Monoclinic HfTaTiSi6 from first principles

This crystal was derived from HfTaVSi6 (P2; itself made from TaSi2 by substitution) by replacing V by Ti.

How was it computed?
The geometry is from PBEsol (GPAW, 550 eV cutoff) under symmetry constraints. Values from the machine-learned potential MACE-MPA-0 follow a separate relaxation.

Computing times, on virtual CPUs of a shared server
Method | k-points | One run
PBEsol (GPAW) | 7×5×7 | 4.3 min on 2 CPUs
SCAN (VASP) | 7×5×7 | not given
MACE-MPA-0 | n/a | under 1 s on 1 CPU
One run is the wall time to compute the 9-atom cell from scratch, at fixed geometry with those k-points, plus any analysis of its bands, orbitals and charges, which differs between methods.

The density of states is a broadened average over interpolated bands, and can be 20% or more from the value at the Fermi level itself.

Where are the atoms?
The crystal is monoclinic (P2). Its primitive cell in JSON:
{"lattice_angstrom": [[4.8097, 0.0, 0.0082], [0.0, 6.648, 0.0], [-2.3976, 0.0, 4.1323]], "species": ["Si", "Si", "Si", "Si", "Si", "Si", "Ti", "Hf", "Ta"], "fractional": [[0.8428, 0.997, 0.6805], [0.6822, 0.6637, 0.8391], [0.1586, 0.3392, 0.8318], [0.1572, 0.997, 0.3195], [0.3178, 0.6637, 0.1609], [0.8414, 0.3392, 0.1682], [0.0, 0.667, 0.5], [0.5, 0.0013, 0.0], [0.5, 0.3318, 0.5]]}

What is known of its stability?
At 0 K, MACE-MPA-0 finds no imaginary vibration in a supercell of 72 atoms.

What does the calculation predict?
Formation energy (eV/atom): PBEsol gives −0.609, MACE-MPA-0 gives −0.476
Volume per atom (Å³): PBEsol gives 14.70, MACE-MPA-0 gives 14.87
Bulk modulus (GPa): MACE-MPA-0 gives 194
Density of states at E_F (states/eV per atom): PBEsol gives 0.28

It has no band gap in PBEsol, and the states at the Fermi level are mainly Ti d, Ta d and Si p.